Crystal record: Zr3TiBi2As2 (P3m1)

Zr3TiBi2As2 was modelled from Hf3TiBi2P2 (P3m1) by replacing Hf by Zr, then replacing P by As.

We optimised the atoms and lattice with plane-wave r2SCAN in our DFT code, keeping the symmetry. For comparison we relaxed it with PBEsol (our DFT code), the machine-learned potential PET-OMat-S and r2SCAN-L (VASP).

Computing times, on virtual CPUs of a shared AMD EPYC server
Method | k-points | One run
r2SCAN (our DFT code) | 11×11×3 | 77 s on 1 CPU
PBEsol (our DFT code) | 11×11×3 | 46 s on 1 CPU
r2SCAN+SOC (our DFT code) | 11×11×3 | 1.9 min on 2 CPUs
r2SCAN-L (VASP) | 11×11×3 | not given
PET-OMat-S | n/a | under 1 s on 1 CPU
One run is the wall time to compute the 8-atom cell from scratch, at fixed geometry with those k-points, plus any analysis of its bands, orbitals and charges, which differs between methods.

r2SCAN-L is an orbital-free form of r2SCAN, which takes the density's Laplacian in place of the kinetic energy density. The density of states is a broadened average over interpolated bands, and can be 20% or more from the value at the Fermi level itself.

The crystal is trigonal (P3m1). Its primitive cell in extended XYZ format, in Å:
8
Lattice="3.9219 0 0 -1.9609 3.3964 0 0 0 13.4025" pbc="T T T"
As 1.961 1.132 5.512
As 1.961 1.132 12.021
Ti 0 2.264 10.804
Zr 0 0 0.07
Zr 0 0 4.083
Zr 0 2.264 6.939
Bi 0 0 8.962
Bi 0 2.264 2.077

Property | r2SCAN | PBEsol | PET-OMat-S | r2SCAN-L
Formation energy (eV/atom) | −0.903 | −0.834 | −0.724 | −0.799
Volume per atom (Å³) | 22.32 | 21.63 | 22.60 | 22.46
Bulk modulus (GPa) | n/a | 109 | 96 | n/a
Density of states at E_F (states/eV per atom) | 0.32 | 0.31 | n/a | 0.35
Shear modulus (GPa) | n/a | 59 | 49 | n/a
Debye temperature from elasticity (K) | n/a | 312 | 288 | n/a
Highest phonon at Γ (cm⁻¹) | 268 | 283 | 267 | n/a

It has no band gap in r2SCAN, and the states at the Fermi level are mainly Zr d and Ti d.

At 0 K, r2SCAN finds no imaginary vibration at the zone centre.